Relaxed structures: BeSiP2

One point defect at a time was put into BeSiP2: Be vacancy; P interstitial. The perfect cell has 52 atoms. Its lattice was held, and the atoms relaxed.

BeSiP2 (R3m), relaxed in PBEsol (VASP):
{"group": "R3m", "cell": {"a": 3.605, "c": 17.546}, "sites": [["Be", "3a", 0, 0, 0.0076], ["P", "3a", 0, 0, 0.368], ["P", "3a", 0, 0, 0.882], ["Si", "3a", 0, 0, 0.4924]]}

A neutral Be vacancy in BeSiP2 (R3m), 52-atom cell, spin-polarized, relaxed in PBEsol (VASP):
{"group": "R3", "cell": {"a": 12.997, "c": 17.546}, "sites": [["Be", "9b", 0.0293, 0.4402, 0.6738], ["Be", "9b", 0.0533, 0.8733, 0.3405], ["Be", "9b", 0.1062, 0.7428, 0.6734], ["Be", "9b", 0.1801, 0.0524, 0.6733], ["P", "3a", 0, 0, 0.368], ["P", "3a", 0, 0, 0.8889], ["P", "9b", 0.0248, 0.4328, 0.035], ["P", "9b", 0.0267, 0.4378, 0.5489], ["P", "9b", 0.0516, 0.8721, 0.2154], ["P", "9b", 0.0532, 0.872, 0.7012], ["P", "9b", 0.1013, 0.7416, 0.0349], ["P", "9b", 0.1042, 0.7433, 0.5481], ["P", "9b", 0.1689, 0.0479, 0.0346], ["P", "9b", 0.1799, 0.0519, 0.5482], ["Si", "3a", 0, 0, 0.4926], ["Si", "9b", 0.0247, 0.4345, 0.1598], ["Si", "9b", 0.0502, 0.8759, 0.8261], ["Si", "9b", 0.1012, 0.7427, 0.1596], ["Si", "9b", 0.1795, 0.0515, 0.1583]]}

A neutral P interstitial in BeSiP2 (R3m), 52-atom cell, relaxed in PBEsol (VASP):
{"group": "R3", "cell": {"a": 12.997, "c": 17.546}, "sites": [["Be", "3a", 0, 0, 0.3883], ["Be", "9b", 0.0249, 0.4347, 0.0575], ["Be", "9b", 0.0497, 0.8721, 0.7239], ["Be", "9b", 0.1068, 0.7342, 0.0541], ["Be", "9b", 0.189, 0.055, 0.0534], ["P", "3a", 0, 0, 0.0785], ["P", "3a", 0, 0, 0.2614], ["P", "3a", 0, 0, 0.7529], ["P", "9b", 0.0228, 0.4337, 0.9327], ["P", "9b", 0.0291, 0.4383, 0.4191], ["P", "9b", 0.0508, 0.8726, 0.5984], ["P", "9b", 0.0569, 0.8617, 0.0874], ["P", "9b", 0.101, 0.7436, 0.9312], ["P", "9b", 0.1048, 0.7446, 0.418], ["P", "9b", 0.1776, 0.0485, 0.4176], ["P", "9b", 0.1813, 0.0516, 0.9304], ["Si", "3a", 0, 0, 0.8781], ["Si", "9b", 0.0243, 0.4351, 0.5437], ["Si", "9b", 0.0536, 0.8695, 0.2131], ["Si", "9b", 0.1027, 0.7458, 0.5427], ["Si", "9b", 0.1777, 0.0506, 0.5426]]}
